Monoclinic LaMgHfAs3 from first principles

LaMgHfAs3 was derived from LaZnHfAs3 (P21/m) by replacing Zn by Sn, then replacing Sn by Mg.

Method
PBEsol: plane-wave DFT (VASP), gave the structure
PET-MAD-S 1.6: machine-learned potential, relaxed for itself
r2SCAN: meta-GGA DFT (VASP), relaxed for itself

Computing times, on virtual CPUs of a shared AMD EPYC server
Method | k-points | One run
PBEsol (VASP) | 4×8×4 | 3.4 min on 4 CPUs
r2SCAN (VASP) | 4×8×4 | 4.5 min on 12 CPUs
PET-MAD-S 1.6 | n/a | under 1 s on 1 CPU
One run is the wall time to compute the 12-atom cell from scratch, at fixed geometry with those k-points, plus any analysis of its bands, orbitals and charges, which differs between methods.

An atom moved by 0.9 Å as the cell relaxed, so its bonds may not be those that it was built with. The density of states is a broadened average over interpolated bands, and can be 20% or more from the value at the Fermi level itself.

Structure
The crystal is monoclinic (P21/m). Its primitive cell in POSCAR format:
LaMgHfAs3
1.0
-2.2241 0 -7.2688
0 4.0731 0
9.135 0 0.0581
Mg As La Hf
2 6 2 2
Direct
0.1076 0.75 0.6061
0.8924 0.25 0.3939
0.0786 0.75 0.8814
0.9214 0.25 0.1186
0.5346 0.75 0.8362
0.4654 0.25 0.1638
0.7296 0.75 0.4696
0.2704 0.25 0.5304
0.2355 0.75 0.2577
0.7645 0.25 0.7423
0.684 0.75 0.1342
0.316 0.25 0.8658

Stability
At 0 K, PET-MAD-S 1.6 finds no imaginary vibration in a supercell of 24 atoms.

Properties
Formation energy (eV/atom): PBEsol gives −0.972, PET-MAD-S 1.6 gives −1.163, r2SCAN gives −1.170
Volume per atom (Å³): PBEsol gives 22.49, PET-MAD-S 1.6 gives 23.56, r2SCAN gives 23.74
Bulk modulus (GPa): PET-MAD-S 1.6 gives 65
Density of states within 0.4 eV of E_F (states/eV per atom): PBEsol gives 0.16, r2SCAN gives 0.11

It has no band gap in PBEsol, and the states at the Fermi level are mainly As p and Hf d.